Relaxed structures: ZrGe2SiO8

Biaxial strain was applied to ZrGe2SiO8 in the (001) plane. Positive strain is tensile. Indices refer to the conventional cell of the ordered crystal (Cmmm). The atoms and the rest of the lattice relaxed, so that the only stress is the imposed one.

ZrGe2SiO8 (Cmmm), relaxed in PBE (GPAW):
{"group": "Cmmm", "cell": {"a": 6.303, "b": 6.496, "c": 5.945}, "sites": [["Ge", "4l", 0, 0.5, 0.2622], ["O", "4i", 0, 0.3197, 0], ["O", "4j", 0, 0.2978, 0.5], ["O", "8o", 0.1934, 0, 0.2796], ["Si", "2d", 0, 0, 0.5], ["Zr", "2a", 0, 0, 0]]}

ZrGe2SiO8 (Cmmm), relaxed in revPBE (SIESTA):
{"group": "Cmmm", "cell": {"a": 6.353, "b": 6.555, "c": 6.017}, "sites": [["Ge", "4l", 0, 0.5, 0.2626], ["O", "4i", 0, 0.319, 0], ["O", "4j", 0, 0.2971, 0.5], ["O", "8o", 0.1911, 0, 0.2805], ["Si", "2d", 0, 0, 0.5], ["Zr", "2a", 0, 0, 0]]}

ZrGe2SiO8 (Cmmm), -1.6% biaxial strain in the (001) plane, relaxed in PBEsol (VASP):
{"group": "Cmmm", "cell": {"a": 6.118, "b": 6.319, "c": 5.975}, "sites": [["Ge", "4l", 0, 0.5, 0.2634], ["O", "4i", 0, 0.3206, 0], ["O", "4j", 0, 0.2946, 0.5], ["O", "8o", 0.1951, 0, 0.2807], ["Si", "2d", 0, 0, 0.5], ["Zr", "2a", 0, 0, 0]]}

ZrGe2SiO8 (Cmmm), -1.6% biaxial strain in the (001) plane, relaxed in revPBE (SIESTA):
{"group": "Cmmm", "cell": {"a": 6.252, "b": 6.451, "c": 6.078}, "sites": [["Ge", "4l", 0, 0.5, 0.2635], ["O", "4i", 0, 0.319, 0], ["O", "4j", 0, 0.2948, 0.5], ["O", "8o", 0.192, 0, 0.2803], ["Si", "2d", 0, 0, 0.5], ["Zr", "2a", 0, 0, 0]]}

ZrGe2SiO8 (Cmmm), -0.8% biaxial strain in the (001) plane, relaxed in PBEsol (VASP):
{"group": "Cmmm", "cell": {"a": 6.168, "b": 6.37, "c": 5.943}, "sites": [["Ge", "4l", 0, 0.5, 0.263], ["O", "4i", 0, 0.3205, 0], ["O", "4j", 0, 0.2955, 0.5], ["O", "8o", 0.1949, 0, 0.2808], ["Si", "2d", 0, 0, 0.5], ["Zr", "2a", 0, 0, 0]]}

ZrGe2SiO8 (Cmmm), -0.8% biaxial strain in the (001) plane, relaxed in revPBE (SIESTA):
{"group": "Cmmm", "cell": {"a": 6.302, "b": 6.503, "c": 6.048}, "sites": [["Ge", "4l", 0, 0.5, 0.2631], ["O", "4i", 0, 0.3189, 0], ["O", "4j", 0, 0.2959, 0.5], ["O", "8o", 0.1916, 0, 0.2804], ["Si", "2d", 0, 0, 0.5], ["Zr", "2a", 0, 0, 0]]}

ZrGe2SiO8 (Cmmm), +0.8% biaxial strain in the (001) plane, relaxed in PBEsol (VASP):
{"group": "Cmmm", "cell": {"a": 6.267, "b": 6.473, "c": 5.885}, "sites": [["Ge", "4l", 0, 0.5, 0.2623], ["O", "4i", 0, 0.3204, 0], ["O", "4j", 0, 0.2977, 0.5], ["O", "8o", 0.1941, 0, 0.2809], ["Si", "2d", 0, 0, 0.5], ["Zr", "2a", 0, 0, 0]]}

ZrGe2SiO8 (Cmmm), +0.8% biaxial strain in the (001) plane, relaxed in revPBE (SIESTA):
{"group": "Cmmm", "cell": {"a": 6.404, "b": 6.608, "c": 5.99}, "sites": [["Ge", "4l", 0, 0.5, 0.2623], ["O", "4i", 0, 0.3191, 0], ["O", "4j", 0, 0.2984, 0.5], ["O", "8o", 0.1903, 0, 0.2806], ["Si", "2d", 0, 0, 0.5], ["Zr", "2a", 0, 0, 0]]}

ZrGe2SiO8 (Cmmm), +1.6% biaxial strain in the (001) plane, relaxed in PBEsol (VASP):
{"group": "Cmmm", "cell": {"a": 6.317, "b": 6.525, "c": 5.859}, "sites": [["Ge", "4l", 0, 0.5, 0.262], ["O", "4i", 0, 0.3205, 0], ["O", "4j", 0, 0.299, 0.5], ["O", "8o", 0.1936, 0, 0.2809], ["Si", "2d", 0, 0, 0.5], ["Zr", "2a", 0, 0, 0]]}

ZrGe2SiO8 (Cmmm), +1.6% biaxial strain in the (001) plane, relaxed in PBE (GPAW):
{"group": "Cmmm", "cell": {"a": 6.405, "b": 6.6, "c": 5.891}, "sites": [["Ge", "4l", 0, 0.5, 0.2616], ["O", "4i", 0, 0.32, 0], ["O", "4j", 0, 0.3005, 0.5], ["O", "8o", 0.1922, 0, 0.2797], ["Si", "2d", 0, 0, 0.5], ["Zr", "2a", 0, 0, 0]]}

ZrGe2SiO8 (Cmmm), +1.6% biaxial strain in the (001) plane, relaxed in revPBE (SIESTA):
{"group": "Cmmm", "cell": {"a": 6.455, "b": 6.66, "c": 5.965}, "sites": [["Ge", "4l", 0, 0.5, 0.2621], ["O", "4i", 0, 0.3193, 0], ["O", "4j", 0, 0.2999, 0.5], ["O", "8o", 0.1896, 0, 0.2807], ["Si", "2d", 0, 0, 0.5], ["Zr", "2a", 0, 0, 0]]}

ZrGe2SiO8 (Cmmm), +1.6% biaxial strain in the (001) plane, other dimensions held, relaxed in PBEsol (VASP):
{"group": "Cmmm", "cell": {"a": 6.317, "b": 6.525, "c": 5.913}, "sites": [["Ge", "4l", 0, 0.5, 0.2623], ["O", "4i", 0, 0.3206, 0], ["O", "4j", 0, 0.2991, 0.5], ["O", "8o", 0.1931, 0, 0.2808], ["Si", "2d", 0, 0, 0.5], ["Zr", "2a", 0, 0, 0]]}

ZrGe2SiO8 (Cmmm), +1.6% biaxial strain in the (001) plane, other dimensions held, relaxed in revPBE (SIESTA):
{"group": "Cmmm", "cell": {"a": 6.455, "b": 6.66, "c": 6.017}, "sites": [["Ge", "4l", 0, 0.5, 0.2624], ["O", "4i", 0, 0.3193, 0], ["O", "4j", 0, 0.2999, 0.5], ["O", "8o", 0.1892, 0, 0.2806], ["Si", "2d", 0, 0, 0.5], ["Zr", "2a", 0, 0, 0]]}
